Crystal record: K2CaTiSe4 (P1)

This crystal was modelled from K2CaHfSe4 (P2/m) by replacing Hf by Ti, then rearranging the Ca and Ti atoms into a pattern of space group P1.

Method
The geometry is from r2SCAN (VASP, 450 eV cutoff). Single-point runs followed with the hybrid HSE06 (VASP).

Computing times, on virtual CPUs of a shared AMD EPYC server
Method | k-points | One run
r2SCAN (VASP) | 3×3×2 | not given
r2SCAN (GPAW) | 3×3×2 | 50 min on 8 CPUs
r2SCAN0 (VASP) | 2×2×1 | not given
HSE06 (VASP) | 2×2×1 | not given
One run is the wall time to compute the 24-atom cell from scratch, at fixed geometry with those k-points, plus any analysis of its bands, orbitals and charges, which differs between methods.

Properties
Method | Band gap (eV) | Formation energy (eV/atom) | Volume per atom (Å³) | Harmonic-mean hole mass (m_e)
r2SCAN | 1.26 | −1.609 | 27.24 | 0.71
HSE06 | 1.85 | n/a | n/a | n/a

In r2SCAN the gap is nearly direct in this ordered cell; the valence edge is mainly Se p; the conduction edge is mainly Ti d. r2SCAN0 typically makes a semiconductor's gap 0.7 eV too wide. The hybrid r2SCAN0 in the program VASP disagrees on the band gap, giving 2.68 eV. LMBJ in the program VASP has no result, as it failed a test of convergence.

Stability
At 0 K, the machine-learned potential PET-OMat-S finds no imaginary vibration in a supercell of 48 atoms. In r2SCAN another ordering, of space group P-1, lies 7 meV/atom lower.

Structure
The crystal is triclinic (P1). Its primitive cell in POSCAR format:
K2CaTiSe4
1.0
7.1229 -4.1008 -0.0653
-2.346 4.0854 7.5829
-7.0566 -8.0826 0.0466
K Ca Ti Se
6 3 3 12
Direct
0.9959 0.014 0.0147
0.3457 0.9999 0.3471
0.6636 0.9938 0.6499
0.1627 0.9972 0.664
0.4914 0.9966 0.9841
0.8238 0.9965 0.3453
0.0017 0.506 0.0051
0.3342 0.5057 0.3287
0.5026 0.5047 0.9995
0.7048 0.5222 0.6842
0.8214 0.4883 0.3232
0.1824 0.4697 0.6454
0.4022 0.7252 0.1559
0.7339 0.6751 0.4965
0.0308 0.7182 0.8228
0.6093 0.3015 0.8126
0.9143 0.2928 0.191
0.2717 0.2941 0.5159
0.1036 0.3057 0.8156
0.4659 0.2915 0.1888
0.7993 0.3298 0.5225
0.5426 0.6874 0.79
0.8996 0.7056 0.1941
0.1968 0.6786 0.5027